Relaxed structures: SnGeSi14

A uniaxial stress strained SnGeSi14 along [100]. Positive strain is tensile. The atoms and the rest of the lattice relaxed, so that the only stress is the imposed one.

SnGeSi14 (P-42m), -1.5% uniaxial strain along [100], relaxed in PBEsol (VASP):
{"group": "P222", "cell": {"a": 5.432, "b": 5.539, "c": 11.074}, "sites": [["Ge", "1a", 0, 0, 0], ["Si", "1e", 0.5, 0.5, 0], ["Si", "1h", 0.5, 0.5, 0.5], ["Si", "2r", 0.5, 0, 0.2459], ["Si", "2s", 0, 0.5, 0.2457], ["Si", "4u", 0.2506, 0.2503, 0.8759], ["Si", "4u", 0.2641, 0.2641, 0.3667], ["Sn", "1d", 0, 0, 0.5]]}

SnGeSi14 (P-42m), -3% uniaxial strain along [100], relaxed in PBEsol (VASP):
{"group": "P222", "cell": {"a": 5.349, "b": 5.565, "c": 11.126}, "sites": [["Ge", "1a", 0, 0, 0], ["Si", "1e", 0.5, 0.5, 0], ["Si", "1h", 0.5, 0.5, 0.5], ["Si", "2r", 0.5, 0, 0.2461], ["Si", "2s", 0, 0.5, 0.2456], ["Si", "4u", 0.2507, 0.2504, 0.8759], ["Si", "4u", 0.2643, 0.2642, 0.3667], ["Sn", "1d", 0, 0, 0.5]]}

SnGeSi14 (P-42m), -4.5% uniaxial strain along [100], relaxed in PBEsol (VASP):
{"group": "P222", "cell": {"a": 5.267, "b": 5.593, "c": 11.182}, "sites": [["Ge", "1a", 0, 0, 0], ["Si", "1e", 0.5, 0.5, 0], ["Si", "1h", 0.5, 0.5, 0.5], ["Si", "2r", 0.5, 0, 0.2462], ["Si", "2s", 0, 0.5, 0.2455], ["Si", "4u", 0.2508, 0.2503, 0.8759], ["Si", "4u", 0.2644, 0.2643, 0.3667], ["Sn", "1d", 0, 0, 0.5]]}

SnGeSi14 (P-42m), -4.5% uniaxial strain along [100], other dimensions held, relaxed in PBEsol (VASP):
{"group": "P222", "cell": {"a": 5.267, "b": 5.515, "c": 11.024}, "sites": [["Ge", "1a", 0, 0, 0], ["Si", "1e", 0.5, 0.5, 0], ["Si", "1h", 0.5, 0.5, 0.5], ["Si", "2r", 0.5, 0, 0.2461], ["Si", "2s", 0, 0.5, 0.2454], ["Si", "4u", 0.2508, 0.2504, 0.8759], ["Si", "4u", 0.2646, 0.2647, 0.3665], ["Sn", "1d", 0, 0, 0.5]]}
